Gd2Ni8PbGe (Immm)

Gd2Ni8PbGe was modelled from GdNi4Si (Cmmm) by replacing 50% of the Si by Ge in an ordered pattern, then replacing Si by Pb.

We optimised the atoms and lattice with plane-wave PBEsol, keeping the symmetry. We then ran the hybrid HSE06 on the result. For comparison we relaxed it with the machine-learned potential PET-OMat-S.

Computing times, on virtual CPUs of a shared AMD EPYC server
Method | k-points | One run
PBEsol | 7×7×7 | 1.8 min on 2 CPUs
r2SCAN | 7×7×7 | 1.9 min on 2 CPUs
HSE06 | 7×7×7 | 3.1 min on 16 CPUs
PET-OMat-S | n/a | under 1 s on 1 CPU
One run is the wall time to compute the 12-atom cell from scratch, at fixed geometry with those k-points, plus any analysis of its bands, orbitals and charges, which differs between methods.

PBEsol: Without U the 4f levels lie too near the Fermi level. HSE06: An open 4f shell can settle in one of several states, which need not be the lowest. HSE06 tends to make a metal's bands too wide and its moments too large, so a GGA is often nearer to measurement. Bulk Gd2Ni8PbGe was computed with parallel spins. At its relaxed geometry under PBEsol, the lower of two antiparallel starts ends within 15 meV per magnetic atom, so the true order is left open.

The crystal is orthorhombic (Immm). Its primitive cell in POSCAR format:
Gd2Ni8PbGe
1.0
-4.9568 0 0
-2.4784 -4.3232 4.0611
2.4784 4.3232 4.0611
Ge Pb Ni Gd
1 1 8 2
Direct
0.5 0.25 0.25
0.5 0.75 0.75
0.9856 0.0157 0.4843
0.0144 0.4843 0.0157
0.5171 0.4843 0.0157
0.4829 0.0157 0.4843
0.3177 0.1855 0.821
0.3177 0.679 0.3145
0.6823 0.821 0.1855
0.6823 0.3145 0.679
0 0.0139 0.0139
0 0.4861 0.4861

At 0 K, PET-OMat-S finds no imaginary vibration in a supercell of 24 atoms.

Property | PBEsol | HSE06 | PET-OMat-S
Formation energy (eV/atom) | −0.365 | n/a | −0.326
Spin moment per atom (μB) | 1.19 | 1.46 | n/a
Volume per atom (Å³) | 14.50 | n/a | 15.14
Bulk modulus (GPa) | n/a | n/a | 125

It has no band gap in PBEsol, and the states at the Fermi level are mainly Ni d. It has none in HSE06 either.